Mo3VS2Te6 (Pmm2)

The starting structure is that of MoTe2 (P6_3/mmc), with 1/4 of the Te replaced by S and 1/4 of the Mo replaced by V in one ordered arrangement.

How was it computed?
Structure relaxed by rev-vdW-DF2 in the program VASP. Relaxed separately: r2SCAN+rVV10 (VASP).

Computing times, on virtual CPUs of a shared server
Method | k-points | One run
rev-vdW-DF2 (VASP) | 9×2×5 | 2.2 min on 6 CPUs
r2SCAN+rVV10 (VASP) | 9×2×5 | 5 min on 16 CPUs
One run is the wall time to compute the 12-atom cell from scratch, at fixed geometry with those k-points, plus any analysis of its bands, orbitals and charges, which differs between methods.

The density of states is a broadened average over interpolated bands, and can be 20% or more from the value at the Fermi level itself. The orbitals' densities at the program's own Fermi level add up to more than the rev-vdW-DF2 density of states. Two such values in three are over 10% too low, and some by half. The formation energy's elemental references include the S8 molecule. A review of the runs doubts the density of states, as the average over energy may be far from the value at the Fermi level itself, and can even change the other way.

What does the calculation predict?
Property | Method and value
Formation energy (eV/atom) | rev-vdW-DF2 gives −0.417
Density of states within 0.4 eV of E_F (states/eV per atom) | rev-vdW-DF2 gives 0.34, r2SCAN+rVV10 gives 0.29

What is known of its stability?
At 0 K, local-orbital LDA in the program CP2K finds no imaginary vibration at the zone centre.

Where are the atoms?
The crystal is orthorhombic, Pmm2 (No. 25), with a = 3.442 Å, b = 13.776 Å, c = 5.945 Å. Its sites are S 2h (1/2, 0.1107, 0.837); V 1d (1/2, 1/2, 0.841); Mo 1a (0, 0, 0.692), 1c (1/2, 0, 0.152), 1b (0, 1/2, 0.316); Te 2g (0, 0.3714, 0.666), 2h (1/2, 0.3640, 0.155), 2g (0, 0.1309, 0.341).